Relaxed structures: NbMoSe3Te

Biaxial strain was applied to NbMoSe3Te in the (0001) plane. Positive strain is tensile. The atoms and the rest of the lattice relaxed, so that the only stress is the imposed one.

NbMoSe3Te (P3m1), relaxed in rev-vdW-DF2 (CP2K):
{"group": "P3m1", "cell": {"a": 3.465, "c": 13.213}, "sites": [["Mo", "1a", 0, 0, 0.7382], ["Nb", "1c", "2/3", "1/3", 0.2547], ["Se", "1a", 0, 0, 0.1271], ["Se", "1a", 0, 0, 0.3823], ["Se", "1c", "2/3", "1/3", 0.6168], ["Te", "1c", "2/3", "1/3", 0.8809]]}

NbMoSe3Te (P3m1), -1% biaxial strain in the (0001) plane, relaxed in r2SCAN+D3(BJ) (our DFT code):
{"group": "P3m1", "cell": {"a": 3.406, "c": 13.165}, "sites": [["Mo", "1a", 0, 0, 0.7388], ["Nb", "1c", "2/3", "1/3", 0.2546], ["Se", "1a", 0, 0, 0.127], ["Se", "1a", 0, 0, 0.382], ["Se", "1c", "2/3", "1/3", 0.6176], ["Te", "1c", "2/3", "1/3", 0.8801]]}

NbMoSe3Te (P3m1), -1% biaxial strain in the (0001) plane, relaxed in rVV10 (our DFT code):
{"group": "P3m1", "cell": {"a": 3.46, "c": 13.297}, "sites": [["Mo", "1a", 0, 0, 0.7386], ["Nb", "1c", "2/3", "1/3", 0.2546], ["Se", "1a", 0, 0, 0.126], ["Se", "1a", 0, 0, 0.3831], ["Se", "1c", "2/3", "1/3", 0.6164], ["Te", "1c", "2/3", "1/3", 0.8812]]}

NbMoSe3Te (P3m1), -1% biaxial strain in the (0001) plane, relaxed in HSE06+D3(BJ) (our DFT code):
{"group": "P3m1", "cell": {"a": 3.33, "c": 12.583}, "sites": [["Mo", "1a", 0, 0, 0.7395], ["Nb", "1c", "2/3", "1/3", 0.2533], ["Se", "1a", 0, 0, 0.1201], ["Se", "1a", 0, 0, 0.387], ["Se", "1c", "2/3", "1/3", 0.6128], ["Te", "1c", "2/3", "1/3", 0.8873]]}

NbMoSe3Te (P3m1), -2% biaxial strain in the (0001) plane, relaxed in r2SCAN+D3(BJ) (our DFT code):
{"group": "P3m1", "cell": {"a": 3.372, "c": 13.226}, "sites": [["Mo", "1a", 0, 0, 0.7387], ["Nb", "1c", "2/3", "1/3", 0.2548], ["Se", "1a", 0, 0, 0.1267], ["Se", "1a", 0, 0, 0.3824], ["Se", "1c", "2/3", "1/3", 0.617], ["Te", "1c", "2/3", "1/3", 0.8804]]}

NbMoSe3Te (P3m1), -2% biaxial strain in the (0001) plane, relaxed in rVV10 (our DFT code):
{"group": "P3m1", "cell": {"a": 3.425, "c": 13.379}, "sites": [["Mo", "1a", 0, 0, 0.7386], ["Nb", "1c", "2/3", "1/3", 0.2547], ["Se", "1a", 0, 0, 0.1259], ["Se", "1a", 0, 0, 0.3833], ["Se", "1c", "2/3", "1/3", 0.616], ["Te", "1c", "2/3", "1/3", 0.8814]]}

NbMoSe3Te (P3m1), -2% biaxial strain in the (0001) plane, relaxed in HSE06+D3(BJ) (our DFT code):
{"group": "P3m1", "cell": {"a": 3.296, "c": 12.655}, "sites": [["Mo", "1a", 0, 0, 0.7396], ["Nb", "1c", "2/3", "1/3", 0.2535], ["Se", "1a", 0, 0, 0.1198], ["Se", "1a", 0, 0, 0.3872], ["Se", "1c", "2/3", "1/3", 0.6124], ["Te", "1c", "2/3", "1/3", 0.8876]]}

NbMoSe3Te (P3m1), -3% biaxial strain in the (0001) plane, relaxed in r2SCAN+D3(BJ) (our DFT code):
{"group": "P3m1", "cell": {"a": 3.338, "c": 13.296}, "sites": [["Mo", "1a", 0, 0, 0.7386], ["Nb", "1c", "2/3", "1/3", 0.2549], ["Se", "1a", 0, 0, 0.1265], ["Se", "1a", 0, 0, 0.3828], ["Se", "1c", "2/3", "1/3", 0.6166], ["Te", "1c", "2/3", "1/3", 0.8807]]}

NbMoSe3Te (P3m1), -3% biaxial strain in the (0001) plane, relaxed in rVV10 (our DFT code):
{"group": "P3m1", "cell": {"a": 3.39, "c": 13.459}, "sites": [["Mo", "1a", 0, 0, 0.7385], ["Nb", "1c", "2/3", "1/3", 0.255], ["Se", "1a", 0, 0, 0.1257], ["Se", "1a", 0, 0, 0.3837], ["Se", "1c", "2/3", "1/3", 0.6156], ["Te", "1c", "2/3", "1/3", 0.8815]]}

NbMoSe3Te (P3m1), -3% biaxial strain in the (0001) plane, relaxed in HSE06+D3(BJ) (our DFT code):
{"group": "P3m1", "cell": {"a": 3.263, "c": 12.727}, "sites": [["Mo", "1a", 0, 0, 0.7394], ["Nb", "1c", "2/3", "1/3", 0.2538], ["Se", "1a", 0, 0, 0.1195], ["Se", "1a", 0, 0, 0.3877], ["Se", "1c", "2/3", "1/3", 0.6119], ["Te", "1c", "2/3", "1/3", 0.8878]]}

NbMoSe3Te (P3m1), -3% biaxial strain in the (0001) plane, relaxed in rev-vdW-DF2 (CP2K):
{"group": "P3m1", "cell": {"a": 3.361, "c": 13.429}, "sites": [["Mo", "1a", 0, 0, 0.7379], ["Nb", "1c", "2/3", "1/3", 0.2553], ["Se", "1a", 0, 0, 0.1266], ["Se", "1a", 0, 0, 0.3834], ["Se", "1c", "2/3", "1/3", 0.6154], ["Te", "1c", "2/3", "1/3", 0.8815]]}

NbMoSe3Te (P3m1), -3% biaxial strain in the (0001) plane, other dimensions held, relaxed in r2SCAN+D3(BJ) (our DFT code):
{"group": "P3m1", "cell": {"a": 3.338, "c": 13.107}, "sites": [["Mo", "1a", 0, 0, 0.7386], ["Nb", "1c", "2/3", "1/3", 0.2547], ["Se", "1a", 0, 0, 0.1247], ["Se", "1a", 0, 0, 0.3842], ["Se", "1c", "2/3", "1/3", 0.6152], ["Te", "1c", "2/3", "1/3", 0.8826]]}

NbMoSe3Te (P3m1), -3% biaxial strain in the (0001) plane, other dimensions held, relaxed in rVV10 (our DFT code):
{"group": "P3m1", "cell": {"a": 3.39, "c": 13.22}, "sites": [["Mo", "1a", 0, 0, 0.7384], ["Nb", "1c", "2/3", "1/3", 0.2548], ["Se", "1a", 0, 0, 0.1238], ["Se", "1a", 0, 0, 0.3856], ["Se", "1c", "2/3", "1/3", 0.6137], ["Te", "1c", "2/3", "1/3", 0.8837]]}

NbMoSe3Te (P3m1), -3% biaxial strain in the (0001) plane, other dimensions held, relaxed in HSE06+D3(BJ) (our DFT code):
{"group": "P3m1", "cell": {"a": 3.263, "c": 12.53}, "sites": [["Mo", "1a", 0, 0, 0.7394], ["Nb", "1c", "2/3", "1/3", 0.2534], ["Se", "1a", 0, 0, 0.1178], ["Se", "1a", 0, 0, 0.3892], ["Se", "1c", "2/3", "1/3", 0.6104], ["Te", "1c", "2/3", "1/3", 0.8898]]}
